Computed properties of Mg2SnSiP4 (C2)

This crystal was modelled from Mg2SnSiN4 (C2; itself made from MgSiN2 by substitution) by replacing N by P.

The geometry is from PBE (VASP, 520 eV cutoff) under symmetry constraints. Values from the machine-learned potential MACE-MPA-0 follow a separate relaxation.

Computing times, on virtual CPUs of a shared server
Method | k-points | Work | Runs | Total CPU time
PBE (VASP) | 5×5×3 or 6×6×3 | 3 cells of 16 atoms, relaxed | 23 | 78 min
MACE-MPA-0 | n/a | 3 cells of 16 atoms, relaxed, some with phonons and elastic constants | 245 | 3 min
This crystal was computed as one of a series. A total includes any relaxation, mostly from another method's geometry, and further runs for band edges, spin states, other properties or references, whose cells and meshes can differ.

The formation energy's elemental references include orthorhombic P.

Monoclinic, C2 (No. 5), with a = 12.439 Å, b = 5.834 Å, c = 11.606 Å, β = 117.9°
P 4c (0.0167, 0.147, 0.7495), 4c (0.2389, 0.149, 0.6222), 2a (0, 0.624, 0), 4c (0.2611, 0.103, 0.1490), 2b (0, 0.583, 1/2)
Mg 4c (0.3664, 0.372, 0.0598), 4c (0.3833, 0.376, 0.5649)
Si 4c (0.1230, 0.372, 0.6801)
Sn 4c (0.1274, 0.378, 0.1960)

Mg has 4 P at 2.53 to 2.57 Å; Si has 4 P at 2.26 to 2.29 Å; Sn has 4 P at 2.52 to 2.55 Å.

At 0 K, MACE-MPA-0 finds no imaginary vibration in a supercell of 64 atoms.

Property | Method and value
Band gap (eV) | PBE gives 1.62
Formation energy (eV/atom) | PBE gives −0.379, MACE-MPA-0 gives −0.387
Volume per atom (Å³) | PBE gives 23.26, MACE-MPA-0 gives 23.11
Bulk modulus (GPa) | MACE-MPA-0 gives 77
Harmonic-mean electron mass (m_e) | PBE gives 0.369
Harmonic-mean hole mass (m_e) | PBE gives 0.34

In PBE the gap is direct; the valence edge is mainly P p.